Crystal record: InGaY2N4 (P-42m)

InGaY2N4 was modelled from InGaAl2N4 (P-42m; itself made from GaAl3N4 by substitution) by replacing Al by Y.

Method
VASP relaxed the cell in PBE, with PBE PAW potentials (N, Ga_d, Y_sv, In_d), a 520 eV cutoff, Gaussian smearing of 0.02 eV. That geometry also served for G0W0@PBE (VASP). A copy was also relaxed with the machine-learned potential PET-OMAD-S+D3(BJ).

Computing times, on virtual CPUs of a shared server
Method | k-points | One run
PBE (VASP) | 5×5×5 | 93 s on 1 CPU
r2SCAN (VASP) | 5×5×5 | 3.3 min on 2 CPUs
HSEsol (VASP) | 3×3×3 | 6.3 min on 2 CPUs
G0W0@PBE (VASP) | 2×2×2 | 6.3 min on 12 CPUs
PET-OMAD-S+D3(BJ) | n/a | under 1 s on 1 CPU
One run is the wall time to compute the 8-atom cell from scratch, at fixed geometry with those k-points, plus any analysis of its bands, orbitals and charges, which differs between methods.

The G0W0@PBE gap is rough, as its k-mesh is coarse.

Structure
The crystal is tetragonal (P-42m). Its primitive cell in JSON:
{"lattice_angstrom": [[5.0859, 0.0, 0.0], [0.0, 5.0859, 0.0], [0.0, 0.0, 4.9617]], "species": ["N", "N", "N", "N", "Y", "Y", "Ga", "In"], "fractional": [[0.7656, 0.7656, 0.23], [0.7656, 0.2344, 0.77], [0.2344, 0.7656, 0.77], [0.2344, 0.2344, 0.23], [0.5, 0.0, 0.5], [0.0, 0.5, 0.5], [0.0, 0.0, 0.0], [0.5, 0.5, 0.0]]}

Properties
Property | PBE | G0W0@PBE | PET-OMAD-S+D3(BJ)
Band gap (eV) | 0.45 | 1.02 | n/a
Formation energy (eV/atom) | −0.728 | n/a | −0.911
Volume per atom (Å³) | 16.04 | n/a | 15.19
Bulk modulus (GPa) | 119 | n/a | 134

In PBE the gap is direct; the valence edge is mainly N p. The hybrid HSEsol in the program VASP disagrees on the band gap, giving 1.53 eV.

Stability
At 0 K, PBE finds no imaginary vibration at the zone centre.